Relaxed structures: ZrNbCGe

One point defect at a time was put into ZrNbCGe: Nb-on-Ge antisite; Ge-on-Nb antisite. The perfect cell has 32 atoms. Its lattice was held, and the atoms relaxed.

ZrNbCGe (P-3m1), relaxed in PBEsol:
{"group": "P-3m1", "cell": {"a": 3.256, "c": 13.124}, "sites": [["C", "1a", 0, 0, 0], ["C", "1b", 0, 0, 0.5], ["Ge", "2d", "1/3", "2/3", 0.2605], ["Nb", "2d", "1/3", "2/3", 0.5872], ["Zr", "2d", "1/3", "2/3", 0.9021]]}

A neutral Nb-on-Ge antisite in ZrNbCGe (P-3m1), 32-atom cell, relaxed in r2SCAN:
{"group": "P3m1", "cell": {"a": 6.595, "c": 13.104}, "sites": [["C", "1b", "1/3", "2/3", 0.0047], ["C", "1b", "1/3", "2/3", 0.4963], ["C", "3d", 0.3362, 0.1681, 0.0034], ["C", "3d", 0.3371, 0.1686, 0.4963], ["Ge", "1c", "2/3", "1/3", 0.2609], ["Ge", "3d", 0.0025, 0.5012, 0.7398], ["Ge", "3d", 0.1656, 0.3311, 0.2604], ["Nb", "1a", 0, 0, 0.4097], ["Nb", "1a", 0, 0, 0.7369], ["Nb", "1c", "2/3", "1/3", 0.5856], ["Nb", "3d", 0.1656, 0.3312, 0.5834], ["Nb", "3d", 0.5003, 0.0006, 0.4099], ["Zr", "1a", 0, 0, 0.1009], ["Zr", "1c", "2/3", "1/3", 0.9037], ["Zr", "3d", 0.1669, 0.3338, 0.9059], ["Zr", "3d", 0.5007, 0.0013, 0.1012]]}

A neutral Nb-on-Ge antisite in ZrNbCGe (P-3m1), 32-atom cell, relaxed in PBEsol:
{"group": "P3m1", "cell": {"a": 6.511, "c": 13.124}, "sites": [["C", "1b", "1/3", "2/3", 0.004], ["C", "1b", "1/3", "2/3", 0.4971], ["C", "3d", 0.3356, 0.1678, 0.0028], ["C", "3d", 0.3359, 0.168, 0.497], ["Ge", "1c", "2/3", "1/3", 0.2603], ["Ge", "3d", 0.0019, 0.501, 0.7403], ["Ge", "3d", 0.1659, 0.3319, 0.2598], ["Nb", "1a", 0, 0, 0.4103], ["Nb", "1a", 0, 0, 0.738], ["Nb", "1c", "2/3", "1/3", 0.5854], ["Nb", "3d", 0.1659, 0.3318, 0.5839], ["Nb", "3d", 0.5002, 0.0004, 0.4104], ["Zr", "1a", 0, 0, 0.1], ["Zr", "1c", "2/3", "1/3", 0.9041], ["Zr", "3d", 0.167, 0.3341, 0.9059], ["Zr", "3d", 0.5006, 0.0012, 0.1003]]}

A neutral Ge-on-Nb antisite in ZrNbCGe (P-3m1), 32-atom cell, relaxed in r2SCAN:
{"group": "P3m1", "cell": {"a": 6.595, "c": 13.104}, "sites": [["C", "1b", "1/3", "2/3", 0.5016], ["C", "1b", "1/3", "2/3", 0.9975], ["C", "3d", 0.3248, 0.1624, 0.4992], ["C", "3d", 0.3331, 0.1665, 0.0001], ["Ge", "1a", 0, 0, 0.4082], ["Ge", "1a", 0, 0, 0.7387], ["Ge", "1c", "2/3", "1/3", 0.2639], ["Ge", "3d", 0.185, 0.37, 0.2606], ["Ge", "3d", 0.5002, 0.0004, 0.7392], ["Nb", "1c", "2/3", "1/3", 0.589], ["Nb", "3d", 0.1647, 0.3294, 0.5872], ["Nb", "3d", 0.5015, 0.0031, 0.4177], ["Zr", "1a", 0, 0, 0.097], ["Zr", "1c", "2/3", "1/3", 0.9015], ["Zr", "3d", 0.1662, 0.3324, 0.9009], ["Zr", "3d", 0.5011, 0.0023, 0.0961]]}

A neutral Ge-on-Nb antisite in ZrNbCGe (P-3m1), 32-atom cell, relaxed in PBEsol:
{"group": "P3m1", "cell": {"a": 6.511, "c": 13.124}, "sites": [["C", "1b", "1/3", "2/3", 0.5012], ["C", "1b", "1/3", "2/3", 0.9982], ["C", "3d", 0.3281, 0.1641, 0.4993], ["C", "3d", 0.3334, 0.1667, 0.9999], ["Ge", "1a", 0, 0, 0.4076], ["Ge", "1a", 0, 0, 0.7398], ["Ge", "1c", "2/3", "1/3", 0.263], ["Ge", "3d", 0.0012, 0.5006, 0.7398], ["Ge", "3d", 0.1813, 0.3626, 0.2599], ["Nb", "1c", "2/3", "1/3", 0.5899], ["Nb", "3d", 0.1648, 0.3296, 0.5873], ["Nb", "3d", 0.5013, 0.0026, 0.4169], ["Zr", "1a", 0, 0, 0.0969], ["Zr", "1c", "2/3", "1/3", 0.9018], ["Zr", "3d", 0.1664, 0.3328, 0.9016], ["Zr", "3d", 0.501, 0.0019, 0.0959]]}
